Relaxed structures: Sc4GaN5

Films of Sc4GaN5 were cut with (001) or (010) faces. Each has the bulk's composition, and bare surfaces. Indices refer to the conventional cell of the ordered crystal (Immm). On the cubic axes of the simpler crystal in which Sc and Ga aren't told apart, (001) is of the type {110} and (010) is of the type {100}. The in-plane lattice was held at the bulk's, and all atoms relaxed.

Sc4GaN5 (Immm), relaxed in HSE06 (VASP):
{"group": "Immm", "cell": {"a": 3.143, "b": 4.483, "c": 15.631}, "sites": [["Ga", "2a", 0, 0, 0], ["N", "2d", 0, 0.5, 0], ["N", "4j", 0, 0.5, 0.2001], ["N", "4j", 0, 0.5, 0.4041], ["Sc", "4i", 0, 0, 0.1984], ["Sc", "4i", 0, 0, 0.4024]]}

The (001) surface of Sc4GaN5 (Immm), 7.8 Å film, relaxed in HSE06 (VASP):
10
Lattice="4.4827 0 0 0 3.1434 0 0 0 19.2246" pbc="T T F"
N 0 1.572 6.579
Sc 2.241 1.572 6.644
Sc 0 0 8.018
N 2.241 0 8.059
N 0 1.572 9.612
Ga 2.241 1.572 9.612
Sc 0 0 11.207
N 2.241 0 11.166
N 0 1.572 12.645
Sc 2.241 1.572 12.581

The (001) surface of Sc4GaN5 (Immm), 7.8 Å film, relaxed in PBEsol (VASP):
10
Lattice="4.4647 0 0 0 3.1336 0 0 0 19.2246" pbc="T T F"
N 0 1.567 6.591
Sc 2.232 1.567 6.648
Sc 0 0 8.025
N 2.232 0 8.059
N 0 1.567 9.612
Ga 2.232 1.567 9.612
Sc 0 0 11.2
N 2.232 0 11.165
N 0 1.567 12.633
Sc 2.232 1.567 12.576

The (001) surface of Sc4GaN5 (Immm), 7.8 Å film, relaxed in r2SCAN (VASP):
10
Lattice="4.4952 0 0 0 3.1524 0 0 0 19.2246" pbc="T T F"
N 0 1.576 6.573
Sc 2.248 1.576 6.633
Sc 0 0 8.015
N 2.248 0 8.06
N 0 1.576 9.612
Ga 2.248 1.576 9.612
Sc 0 0 11.21
N 2.248 0 11.165
Sc 2.248 1.576 12.592
N 0 1.576 12.652

The (010) surface of Sc4GaN5 (Immm), 8.9 Å film, relaxed in HSE06 (VASP):
40
Lattice="15.6312 0 0 0 3.1434 0 0 0 19.6971" pbc="T T F"
N 0 0 6.469
N 3.174 0 6.508
N 12.457 0 6.508
Sc 1.575 1.572 6.506
Sc 4.774 1.572 6.536
Sc 10.857 1.572 6.536
Sc 14.056 1.572 6.506
N 6.35 0 6.571
N 9.281 0 6.571
Ga 7.816 1.572 6.709
Ga 0 0 8.596
Sc 3.126 0 8.697
Sc 12.505 0 8.697
N 1.523 1.572 8.657
N 4.705 1.572 8.73
N 10.926 1.572 8.73
N 14.108 1.572 8.657
Sc 6.296 0 8.796
Sc 9.335 0 8.796
N 7.816 1.572 8.835
N 0 0 10.862
Sc 1.52 1.572 10.901
Sc 14.111 1.572 10.901
N 3.11 0 10.968
N 6.292 0 11.04
N 9.339 0 11.04
N 12.521 0 10.968
Sc 4.689 1.572 11
Sc 10.942 1.572 11
Ga 7.816 1.572 11.101
Ga 0 0 12.988
N 1.465 1.572 13.126
N 14.166 1.572 13.126
Sc 3.042 0 13.161
Sc 6.24 0 13.191
Sc 9.391 0 13.191
Sc 12.589 0 13.161
N 4.642 1.572 13.189
N 7.816 1.572 13.228
N 10.989 1.572 13.189
